Magnetic moments of Eu2HfZrO6 (Fm-3m)

The starting structure is Materials Project mp-1520691.

VASP relaxed the atoms and the lattice in PBE+U, with PBE PAW potentials (O, Zr_sv, Eu, Hf_pv), a 520 eV cutoff, Gaussian smearing of 0.05 eV, U = 6 eV on Eu f and 5×5×5 k-points along the computed cell's own vectors. The spins are collinear and spin–orbit coupling is left out, so no moment has an orbital part. An atom's moment is the part within a sphere round it, so the atoms' moments needn't add up to the cell's. In a test, a search of spin orders like the one below ended with antiparallel spins for three in four known antiferromagnets, and with parallel ones for seven in eight ferromagnets.

Computing times, on virtual CPUs of a shared Intel Xeon server
Method | k-points | Work | Runs | Total CPU time
PBE+U (VASP) | 5×5×5 | 1 cell of 10 atoms, relaxed | 5 | 1.7 h
A total includes any relaxation, mostly from another method's geometry, and further runs for band edges, spin states, other properties or references, whose cells and meshes can differ.

A machine-learned potential finds that the relaxed structure, once disturbed, distorts and gains about 60 meV per atom or more. The PBE+U formation energy is against the pure elements, each relaxed by the same method. It includes the fitted corrections of Wang et al. (2021) that the Materials Project uses: −0.687 eV for each O. In a test on known compounds, such values lay typically 0.05 eV per atom from measured enthalpies, and over 0.18 in one case of ten. It doesn't show whether the crystal is stable against other compounds.

The crystal is cubic (Fm-3m). Its 10-atom cell in JSON:
{"lattice_angstrom": [[0.0, 4.1554, 4.1554], [4.1554, 0.0, 4.1554], [4.1554, 4.1554, 0.0]], "species": ["O", "O", "O", "O", "O", "O", "Zr", "Eu", "Eu", "Hf"], "fractional": [[0.7511, 0.2489, 0.2489], [0.2489, 0.7511, 0.7511], [0.2489, 0.7511, 0.2489], [0.7511, 0.2489, 0.7511], [0.2489, 0.2489, 0.7511], [0.7511, 0.7511, 0.2489], [0.5, 0.5, 0.5], [0.25, 0.25, 0.25], [0.75, 0.75, 0.75], [0.0, 0.0, 0.0]]}

Spin moments in μB, in the same order of atoms:
PBE+U: −0.02 −0.02 −0.02 −0.02 −0.02 −0.02 0.01 6.74 6.74 0.00

Property | Method and value
Net spin moment of the 10-atom cell | PBE+U gives 14.00 μB
Formation energy | PBE+U gives −3.704 eV/atom
Volume | PBE+U gives 14.35 Å³ per atom

In PBE+U the state given has parallel spins, and a gap at the computed k-points. Its spins started with sizes of 7 μB on Eu. The crystal was first relaxed from a start with parallel spins, and two other patterns of signs were then tried at that geometry. The first state is the one given. The nearest other had antiparallel spins that cancel, and lay within 1 meV per atom of Eu of it, above or below. So small a difference leaves the true order open. The relaxation kept the symmetry of the atoms and their starting spins. Any distortions of under 0.02 Å were then averaged out.